Relaxed structures: BaAg2Al2

Films of BaAg2Al2 with (100) faces were cut to different thicknesses. Each has the bulk's composition, and bare surfaces. The in-plane lattice was held at the bulk's, and all atoms relaxed.

BaAg2Al2 (P4/nmm), relaxed in PBEsol:
{"group": "P4/nmm", "origin": 2, "cell": {"a": 4.576, "c": 10.9}, "sites": [["Ag", "2a", 0.25, 0.75, 0], ["Ag", "2c", 0.25, 0.25, 0.3717], ["Al", "2b", 0.25, 0.75, 0.5], ["Al", "2c", 0.25, 0.25, 0.1213], ["Ba", "2c", 0.25, 0.25, 0.7484]]}

The (100) surface of BaAg2Al2 (P4/nmm), 4.6 Å film, relaxed in r2SCAN:
10
Lattice="4.6093 0 0 0 11.1942 0 0 0 15.2879" pbc="T T F"
Ba 2.305 2.477 6.186
Al 2.305 9.946 6.401
Ag 0 11.057 6.641
Ag 2.305 7.424 6.945
Al 0 5.985 7.037
Ag 0 3.77 8.343
Al 2.305 5.21 8.251
Ag 2.305 0.137 8.647
Al 0 1.248 8.887
Ba 0 8.717 9.102

The (100) surface of BaAg2Al2 (P4/nmm), 4.6 Å film, relaxed in PBEsol:
10
Lattice="4.576 0 0 0 10.9009 0 0 0 15.2879" pbc="T T F"
Ba 2.288 2.422 6.224
Al 2.288 9.689 6.365
Ag 0 10.79 6.648
Ag 2.288 7.195 6.9
Al 0 5.834 6.972
Al 2.288 5.066 8.316
Ag 0 3.705 8.388
Ag 2.288 0.111 8.64
Al 0 1.212 8.923
Ba 0 8.479 9.064

The (100) surface of BaAg2Al2 (P4/nmm), 6.9 Å film, relaxed in r2SCAN:
15
Lattice="4.6093 0 0 0 11.1942 0 0 0 17.5759" pbc="T T F"
Ba 2.305 2.699 6.338
Al 2.305 9.942 6.408
Ag 0 11.117 6.614
Ag 2.305 7.164 6.72
Al 0 5.662 7.005
Ag 2.305 0.079 8.788
Al 0 1.301 8.788
Ag 0 3.815 8.788
Al 2.305 5.478 8.788
Ba 0 8.604 8.788
Al 0 5.662 10.571
Ag 2.305 7.164 10.856
Ag 0 11.117 10.961
Ba 2.305 2.699 11.238
Al 2.305 9.942 11.167

The (100) surface of BaAg2Al2 (P4/nmm), 6.9 Å film, relaxed in PBEsol:
15
Lattice="4.576 0 0 0 10.9009 0 0 0 17.5759" pbc="T T F"
Ba 2.288 2.65 6.357
Al 2.288 9.624 6.476
Ag 2.288 6.935 6.697
Ag 0 10.827 6.676
Al 0 5.523 6.86
Ag 2.288 0.092 8.788
Al 0 1.362 8.788
Ag 0 3.853 8.788
Al 2.288 5.296 8.788
Ba 0 8.303 8.788
Al 0 5.523 10.716
Ag 2.288 6.935 10.879
Ag 0 10.827 10.9
Al 2.288 9.624 11.099
Ba 2.288 2.65 11.219

The (100) surface of BaAg2Al2 (P4/nmm), 9.2 Å film, relaxed in r2SCAN:
20
Lattice="4.6093 0 0 0 11.1942 0 0 0 19.8638" pbc="T T F"
Al 2.305 9.908 6.339
Ba 2.305 2.737 6.41
Ag 0 11.138 6.601
Ag 2.305 7.114 6.72
Al 0 5.642 6.957
Ag 2.305 0.007 8.736
Ba 0 8.556 8.729
Al 0 1.322 8.817
Ag 0 3.963 8.878
Al 2.305 5.532 8.923
Al 0 5.662 10.941
Ag 2.305 7.231 10.985
Al 2.305 9.872 11.047
Ba 2.305 2.638 11.134
Ag 0 11.187 11.128
Al 2.305 5.552 12.907
Ag 0 4.08 13.144
Ag 2.305 0.056 13.263
Al 0 1.286 13.525
Ba 0 8.457 13.453

The (100) surface of BaAg2Al2 (P4/nmm), 9.2 Å film, relaxed in PBEsol:
20
Lattice="4.576 0 0 0 10.9009 0 0 0 19.8638" pbc="T T F"
Ba 2.288 2.67 6.438
Al 2.288 9.572 6.406
Ag 2.288 6.877 6.66
Ag 0 10.821 6.669
Al 0 5.483 6.84
Ag 2.288 0.02 8.731
Ba 0 8.266 8.738
Al 0 1.324 8.854
Ag 0 3.922 8.876
Al 2.288 5.374 8.876
Al 0 5.527 10.987
Ag 2.288 6.979 10.988
Al 2.288 9.577 11.01
Ba 2.288 2.635 11.126
Ag 0 10.881 11.132
Al 2.288 5.418 13.024
Ag 2.288 0.08 13.195
Ag 0 4.024 13.204
Ba 0 8.231 13.425
Al 0 1.329 13.458
